Relaxed structures: PtAuSn8

Films of PtAuSn8 with (010) faces were cut to different thicknesses. Each has the bulk's composition, and bare surfaces. Indices refer to the conventional cell of the ordered crystal (C222). The in-plane lattice was held at the bulk's, and all atoms relaxed.

The (010) surface of PtAuSn8 (C222), 5.9 Å film, relaxed in PBE:
10
Lattice="6.5651 0 0 0 6.6358 0 0 0 16.006" pbc="T T F"
Sn 1.091 1.033 6.611
Sn 4.299 2.209 6.61
Sn 2.266 4.427 6.61
Sn 5.474 5.602 6.611
Pt 3.283 0 8.003
Au 0 3.318 8.003
Sn 5.474 1.033 9.395
Sn 2.266 2.209 9.396
Sn 4.299 4.427 9.396
Sn 1.091 5.602 9.395

The (010) surface of PtAuSn8 (C222), 11.8 Å film, relaxed in PBE:
20
Lattice="6.5651 0 0 0 6.6358 0 0 0 21.8846" pbc="T T F"
Sn 1.123 1.058 6.592
Sn 4.309 2.158 6.6
Sn 2.256 4.478 6.6
Sn 5.442 5.578 6.592
Au 0 3.318 8.117
Pt 3.283 0 8.158
Sn 5.487 1.034 9.485
Sn 2.265 2.22 9.466
Sn 4.3 4.416 9.466
Sn 1.078 5.601 9.485
Sn 2.265 1.098 12.419
Sn 5.487 2.283 12.399
Sn 1.078 4.352 12.399
Sn 4.3 5.538 12.419
Pt 3.283 3.318 13.727
Au 0 0 13.768
Sn 4.309 1.16 15.285
Sn 1.123 2.26 15.293
Sn 5.442 4.376 15.293
Sn 2.256 5.476 15.285

The (010) surface of PtAuSn8 (C222), 17.6 Å film, relaxed in PBE:
30
Lattice="6.5651 0 0 0 6.6358 0 0 0 27.7633" pbc="T T F"
Sn 1.121 1.051 6.611
Sn 4.304 2.158 6.623
Sn 2.261 4.478 6.623
Sn 5.444 5.585 6.611
Au 0 3.318 8.127
Pt 3.283 0 8.178
Sn 5.481 1.031 9.504
Sn 2.255 2.225 9.491
Sn 4.31 4.411 9.491
Sn 1.084 5.604 9.504
Sn 2.245 1.13 12.427
Sn 5.456 2.27 12.394
Sn 1.109 4.365 12.394
Sn 4.32 5.506 12.427
Au 0 0 13.882
Pt 3.283 3.318 13.882
Sn 4.32 1.13 15.336
Sn 2.245 5.506 15.336
Sn 1.109 2.27 15.369
Sn 5.456 4.365 15.369
Sn 1.084 1.031 18.259
Sn 4.31 2.225 18.273
Sn 2.255 4.411 18.273
Sn 5.481 5.604 18.259
Pt 3.283 0 19.585
Au 0 3.318 19.636
Sn 2.261 2.158 21.14
Sn 4.304 4.478 21.14
Sn 5.444 1.051 21.152
Sn 1.121 5.585 21.152
